Relaxed structures: Na6S5O

Biaxial strain was applied to Na6S5O in the (0001) plane. Positive strain is tensile. Indices refer to the conventional cell of the ordered crystal (P31m). The atoms and the rest of the lattice relaxed, so that the only stress is the imposed one.

Na6S5O (P31m), +1.2% biaxial strain in the (0001) plane, relaxed in PBEsol:
{"group": "P31m", "cell": {"a": 7.52, "c": 5.192}, "sites": [["Na", "3c", 0, 0.2817, 0.5231], ["Na", "3c", 0, 0.6298, 0.0241], ["O", "1a", 0, 0, 0.7079], ["S", "1a", 0, 0, 0.0383], ["S", "2b", "1/3", "2/3", 0.3225], ["S", "2b", "1/3", "2/3", 0.7336]]}

Na6S5O (P31m), +2.4% biaxial strain in the (0001) plane, relaxed in PBEsol (doubtful):
{"group": "P31m", "cell": {"a": 7.609, "c": 5.193}, "sites": [["Na", "3c", 0, 0.2843, 0.5288], ["Na", "3c", 0, 0.63, 0.0279], ["O", "1a", 0, 0, 0.687], ["S", "1a", 0, 0, 0.0176], ["S", "2b", "1/3", "2/3", 0.3256], ["S", "2b", "1/3", "2/3", 0.7372]]}

Na6S5O (P31m), +3.6% biaxial strain in the (0001) plane, relaxed in PBEsol:
{"group": "P31m", "cell": {"a": 7.698, "c": 5.231}, "sites": [["Na", "3c", 0, 0.2921, 0.5491], ["Na", "3c", 0, 0.6334, 0.0378], ["O", "1a", 0, 0, 0.6264], ["S", "1a", 0, 0, 0.9548], ["S", "2b", "1/3", "2/3", 0.3346], ["S", "2b", "1/3", "2/3", 0.7444]]}

Na6S5O (P31m), +3.6% biaxial strain in the (0001) plane, other dimensions held, relaxed in PBEsol (doubtful):
{"group": "P31m", "cell": {"a": 7.698, "c": 5.208}, "sites": [["Na", "3c", 0, 0.2912, 0.5459], ["Na", "3c", 0, 0.6326, 0.0365], ["O", "1a", 0, 0, 0.6346], ["S", "1a", 0, 0, 0.9644], ["S", "2b", "1/3", "2/3", 0.3327], ["S", "2b", "1/3", "2/3", 0.7441]]}
